Relaxed structures: Cd3S2Te

Films of Cd3S2Te with (010) faces were cut to different thicknesses. Each has the bulk's composition, and bare surfaces. Indices refer to the conventional cell of the ordered crystal (Imm2). On the cubic axes of the simpler crystal in which S and Te aren't told apart, (010) is of the type {110}. The in-plane lattice was held at the bulk's, and all atoms relaxed.

Cd3S2Te (Imm2), relaxed in HSE06:
{"group": "Imm2", "cell": {"a": 4.32, "b": 12.973, "c": 6.088}, "sites": [["Cd", "2b", 0, 0.5, 0.0382], ["Cd", "4d", 0, 0.1793, 0.9817], ["S", "4d", 0, 0.33, 0.2513], ["Te", "2a", 0, 0, 0.2457]]}

The (010) surface of Cd3S2Te (Imm2), 6.4 Å film, relaxed in HSE06:
6
Lattice="6.0879 0 0 0 4.3205 0 0 0 17.6053" pbc="T T F"
S 4.53 0 6.519
Cd 3.378 2.16 6.889
Cd 5.658 0 8.803
Te 1.355 2.16 8.803
Cd 3.378 2.16 10.716
S 4.53 0 11.086

The (010) surface of Cd3S2Te (Imm2), 6.4 Å film, relaxed in PBEsol:
6
Lattice="6.0178 0 0 0 4.2759 0 0 0 17.6053" pbc="T T F"
S 4.496 0 6.514
Cd 3.351 2.138 6.941
Cd 5.556 0 8.803
Te 1.317 2.138 8.803
Cd 3.351 2.138 10.664
S 4.496 0 11.091

The (010) surface of Cd3S2Te (Imm2), 6.4 Å film, relaxed in r2SCAN:
6
Lattice="6.0684 0 0 0 4.3213 0 0 0 17.6053" pbc="T T F"
S 4.523 0 6.505
Cd 3.377 2.161 6.906
Cd 5.617 0 8.803
Te 1.34 2.161 8.803
Cd 3.377 2.161 10.7
S 4.523 0 11.1

The (010) surface of Cd3S2Te (Imm2), 12.8 Å film, relaxed in HSE06:
12
Lattice="6.0879 0 0 0 4.3205 0 0 0 24.0231" pbc="T T F"
S 4.569 0 6.456
Cd 3.442 2.16 6.912
Cd 5.769 0 8.673
Te 1.448 2.16 8.832
S 4.499 0 10.934
Cd 3.103 2.16 11.147
Cd 0.059 0 12.876
S 1.456 2.16 13.089
Te 4.492 0 15.191
Cd 2.725 2.16 15.35
Cd 0.398 0 17.111
S 1.525 2.16 17.567

The (010) surface of Cd3S2Te (Imm2), 12.8 Å film, relaxed in PBEsol:
12
Lattice="6.0178 0 0 0 4.2759 0 0 0 24.0231" pbc="T T F"
S 4.528 0 6.477
Cd 3.42 2.138 7.006
Cd 5.684 0 8.692
Te 1.421 2.138 8.885
S 4.444 0 10.936
Cd 3.07 2.138 11.169
Cd 0.061 0 12.854
S 1.435 2.138 13.087
Te 4.43 0 15.138
Cd 2.675 2.138 15.331
Cd 0.411 0 17.017
S 1.519 2.138 17.546

The (010) surface of Cd3S2Te (Imm2), 12.8 Å film, relaxed in r2SCAN:
12
Lattice="6.0684 0 0 0 4.3213 0 0 0 24.0231" pbc="T T F"
S 4.561 0 6.44
Cd 3.445 2.161 6.936
Cd 5.737 0 8.667
Te 1.438 2.161 8.842
S 4.481 0 10.931
Cd 3.095 2.161 11.155
Cd 0.061 0 12.868
S 1.446 2.161 13.092
Te 4.472 0 15.181
Cd 2.703 2.161 15.356
Cd 0.411 0 17.087
S 1.526 2.161 17.583

The (010) surface of Cd3S2Te (Imm2), 19.3 Å film, relaxed in HSE06:
18
Lattice="6.0879 0 0 0 4.3205 0 0 0 30.4409" pbc="T T F"
S 4.6 0 6.427
Cd 3.47 2.16 6.869
Cd 5.787 0 8.654
Te 1.469 2.16 8.781
S 4.522 0 10.915
Cd 3.122 2.16 11.089
Cd 0.062 0 12.882
S 1.465 2.16 13.023
Te 4.551 0 15.22
Cd 2.77 2.16 15.22
S 1.465 2.16 17.417
Cd 0.062 0 17.558
Cd 3.122 2.16 19.352
S 4.522 0 19.525
Te 1.469 2.16 21.66
Cd 5.787 0 21.787
Cd 3.47 2.16 23.572
S 4.6 0 24.014

The (010) surface of Cd3S2Te (Imm2), 19.3 Å film, relaxed in PBEsol:
18
Lattice="6.0178 0 0 0 4.2759 0 0 0 30.4409" pbc="T T F"
S 4.563 0 6.485
Cd 3.45 2.138 6.994
Cd 5.701 0 8.712
Te 1.442 2.138 8.863
S 4.467 0 10.956
Cd 3.088 2.138 11.139
Cd 0.061 0 12.903
S 1.443 2.138 13.048
Te 4.5 0 15.22
Cd 2.732 2.138 15.22
S 1.443 2.138 17.392
Cd 0.061 0 17.538
Cd 3.088 2.138 19.302
S 4.467 0 19.485
Te 1.442 2.138 21.578
Cd 5.701 0 21.729
Cd 3.45 2.138 23.447
S 4.563 0 23.956

The (010) surface of Cd3S2Te (Imm2), 19.3 Å film, relaxed in r2SCAN:
18
Lattice="6.0684 0 0 0 4.3213 0 0 0 30.4409" pbc="T T F"
S 4.593 0 6.414
Cd 3.474 2.161 6.893
Cd 5.756 0 8.652
Te 1.46 2.161 8.791
S 4.505 0 10.916
Cd 3.114 2.161 11.096
Cd 0.063 0 12.88
S 1.456 2.161 13.025
Te 4.536 0 15.22
Cd 2.755 2.161 15.22
S 1.456 2.161 17.416
Cd 0.063 0 17.561
Cd 3.114 2.161 19.345
S 4.505 0 19.524
Te 1.46 2.161 21.65
Cd 5.756 0 21.789
Cd 3.474 2.161 23.547
S 4.593 0 24.027
